Relaxed structures: InGaAl2N4

One point defect at a time was put into InGaAl2N4: Al vacancy (site 4 of 4); Ga vacancy (site 1 of 2); Ga-on-In antisite (site 1 of 2). The perfect cell has 32 atoms. Its lattice was held, and the atoms relaxed.

InGaAl2N4 (Cm), relaxed in PBEsol:
{"group": "Cm", "cell": {"a": 11.893, "b": 3.223, "c": 11.224, "beta": 118.35}, "sites": [["Al", "2a", 0.0072, 0.5, 0.0944], ["Al", "2a", 0.2476, 0.5, 0.5355], ["Al", "2a", 0.2495, 0, 0.2981], ["Al", "2a", 0.496, 0, 0.5731], ["Ga", "2a", 0.0043, 0, 0.3392], ["Ga", "2a", 0.2424, 0, 0.7821], ["In", "2a", 0.2578, 0.5, 0.0488], ["In", "2a", 0.4881, 0.5, 0.8253], ["N", "2a", 0.1833, 0.5, 0.6646], ["N", "2a", 0.1865, 0, 0.9146], ["N", "2a", 0.1896, 0.5, 0.1945], ["N", "2a", 0.1933, 0, 0.433], ["N", "2a", 0.4275, 0, 0.9016], ["N", "2a", 0.4312, 0.5, 0.6129], ["N", "2a", 0.4352, 0, 0.3831], ["N", "2a", 0.4605, 0.5, 0.1491]]}

A neutral Al vacancy (site 4 of 4) in InGaAl2N4 (Cm), 32-atom cell, spin-polarized, relaxed in PBEsol:
31
Lattice="5.9463 -1.6116 -0.0256 0 -6.4464 0 -0.6588 1.6116 -9.8749" pbc="T T T"
N 2.625 -3.213 -9.047
N 2.61 0.001 -9.017
N -0.3 -3.226 -8.883
N -0.308 0.004 -8.874
In 4.506 -6.446 -8.17
In 4.515 -3.223 -8.182
Ga 1.261 -3.224 -7.727
Ga 1.25 -0.001 -7.725
N 1.339 -4.84 -6.594
N 1.335 -1.611 -6.585
N 4.061 -6.455 -6.065
N 4.048 -3.223 -6.085
Al 3.092 -4.839 -5.695
Al 3.06 -1.614 -5.682
Al -0.108 -4.866 -5.293
Al -0.132 -1.593 -5.322
N 0.153 -3.219 -4.459
N -0.037 -0.024 -4.296
N 2.493 -4.831 -3.932
N 2.77 -1.607 -3.814
Ga 1.704 -3.188 -3.322
Ga 1.702 -0.03 -3.339
Al 4.514 -1.616 -3.036
N 4.786 -6.71 -1.804
N 4.745 -2.949 -1.774
N 1.349 -6.454 -1.452
N 1.23 -3.212 -1.458
Al 0.463 -4.866 -0.914
Al 0.437 -1.575 -0.898
In 3.211 -6.443 -0.498
In 3.133 -3.214 -0.501

A neutral Ga vacancy (site 1 of 2) in InGaAl2N4 (Cm), 32-atom cell, spin-polarized, relaxed in PBEsol:
31
Lattice="5.9463 -1.6116 -0.0256 0 -6.4464 0 -0.6588 1.6116 -9.8749" pbc="T T T"
N -0.567 0.053 -9.096
N 2.687 -3.238 -9.034
N 2.557 0.008 -9.029
N -0.295 -3.238 -8.915
In 4.461 -6.414 -8.139
In 4.611 -3.206 -8.14
Ga 1.284 -3.246 -7.757
N 1.362 -4.643 -6.437
N 1.366 -1.823 -6.449
N 4.061 -6.447 -6.055
N 4.113 -3.226 -6.07
Al 3.1 -4.82 -5.674
Al 3.1 -1.631 -5.678
Al -0.118 -4.833 -5.274
Al -0.097 -1.625 -5.263
N -0.002 0 -4.277
N -0.015 -3.233 -4.231
N 2.807 -4.837 -3.798
N 2.801 -1.611 -3.799
Ga 1.757 -3.232 -3.365
Ga 1.756 0.006 -3.384
Al 4.534 -4.847 -2.959
Al 4.547 -1.605 -2.978
N 4.688 -3.223 -1.989
N 4.708 -6.453 -1.935
N 1.265 -6.433 -1.513
N 1.272 -3.23 -1.485
Al 0.4 -1.605 -1.047
Al 0.408 -4.836 -0.949
In 3.116 -6.455 -0.488
In 3.144 -3.219 -0.471

A neutral Ga-on-In antisite (site 1 of 2) in InGaAl2N4 (Cm), 32-atom cell, relaxed in PBEsol:
32
Lattice="5.9463 -1.6116 -0.0256 0 -6.4464 0 -0.6588 1.6116 -9.8749" pbc="T T T"
N 2.572 -3.123 -9.162
N 2.596 -0.106 -9.155
N -0.363 -3.22 -8.898
N -0.323 -0.004 -8.884
In 4.467 -6.462 -8.198
In 4.446 -3.208 -8.205
Ga 1.238 -3.202 -7.772
Ga 1.261 -0.022 -7.764
N 1.349 -4.832 -6.608
N 1.347 -1.615 -6.576
N 4.064 -6.443 -6.084
N 4.063 -3.225 -6.089
Al 3.08 -4.832 -5.682
Al 3.088 -1.613 -5.669
Al -0.105 -4.83 -5.29
Al -0.107 -1.614 -5.295
N -0.014 -0.007 -4.267
N -0.002 -3.213 -4.243
N 2.795 -4.835 -3.8
N 2.814 -1.61 -3.787
Ga 1.744 -0.005 -3.353
Ga 1.766 -3.217 -3.317
Al 4.538 -4.824 -2.937
Al 4.563 -1.62 -2.922
N 4.751 -6.433 -1.931
N 4.639 -3.234 -1.823
N 1.252 -6.457 -1.475
N 1.388 -3.216 -1.403
Al 0.451 -4.822 -0.921
Al 0.421 -1.626 -0.9
In 3.148 -6.454 -0.508
Ga 3.137 -3.222 -0.487
